KCd2F5 (Immm)

The starting structure is a calculated one from the Alexandria database (agm003480334).

The geometry is from r2SCAN (VASP, 520 eV cutoff) under symmetry constraints. Single-point runs followed with the hybrid HSE06 (VASP). Values from PBEsol (Quantum ESPRESSO) and the machine-learned potential PET-MAD-S 1.6 follow a separate relaxation.

Computing times, on virtual CPUs of a shared AMD EPYC server
Method | k-points | One run
r2SCAN (VASP) | 7×7×7 | not given
r2SCAN (GPAW) | 7×7×7 | 7.7 min on 8 CPUs
PBEsol (Quantum ESPRESSO) | 7×7×7 | not given
rSCAN (VASP) | 7×7×7 | not given
HSE06 (VASP) | 4×4×4 | not given
HSE06+BSE (VASP) | 6×6×6 | not given
PET-MAD-S 1.6 | n/a | under 1 s on 1 CPU
One run is the wall time to compute the 8-atom cell from scratch, at fixed geometry with those k-points, plus any analysis of its bands, orbitals and charges, which differs between methods. The time of a method with +BSE in its name includes its semilocal bands and screening, but not the run whose gap it borrows.

data_KCd2F5
_symmetry_space_group_name_H-M 'Immm'
_symmetry_Int_Tables_number 71
_cell_length_a 3.486
_cell_length_b 5.692
_cell_length_c 11.851
_cell_angle_alpha 90
_cell_angle_beta 90
_cell_angle_gamma 90
loop_
_atom_site_label
_atom_site_fract_x
_atom_site_fract_y
_atom_site_fract_z
F1 0 0.5 0
F2 0 0.2623 0.341
K1 0 0 0
Cd1 0 0.5 0.1838

Cd has 7 F at 2.18 to 2.31 Å.

Property | Method and value
Band gap (eV) | r2SCAN gives 4.04, HSE06 gives 5.41, PBEsol gives 3.27
Formation energy (eV/atom) | r2SCAN gives −2.598, PBEsol gives −2.302, PET-MAD-S 1.6 gives −2.625
Volume per atom (Å³) | r2SCAN gives 14.69, PBEsol gives 14.63, PET-MAD-S 1.6 gives 14.52
Bulk modulus (GPa) | PET-MAD-S 1.6 gives 65
Harmonic-mean electron mass (m_e) | r2SCAN gives 0.485, PBEsol gives 0.462

In r2SCAN the gap is indirect; the valence edge is mainly F p and Cd d; the conduction edge is mainly Cd s. Excitons were added by the Bethe-Salpeter equation (HSE06+BSE, in VASP), on r2SCAN bands moved rigidly to the gap of HSE06. In tests, such excitons' binding energies lay 10 to 90% above those of published calculations. The ions are held still. In a polar crystal their screening weakens the real binding, at times severalfold if it is well under 1 eV. The equation's k-mesh and limited bands can put its refractive index 5% off, or 10% near the absorption edge. HSE06's gap is often 1 to 3 eV too narrow in a wide-gap crystal, and about 1 eV in a thin film, which puts the excitons too low by as much, and an index up to 15% too high. In HSE06+BSE, the lowest direct exciton's binding energy is 1.11 eV, the lowest bright exciton's energy is 4.54 eV and the mean refractive index at 589 nm is 1.59. The binding energy counts from the smallest direct gap, and that exciton is bright.

At 0 K, PET-MAD-S 1.6 finds no imaginary vibration in a supercell of 16 atoms.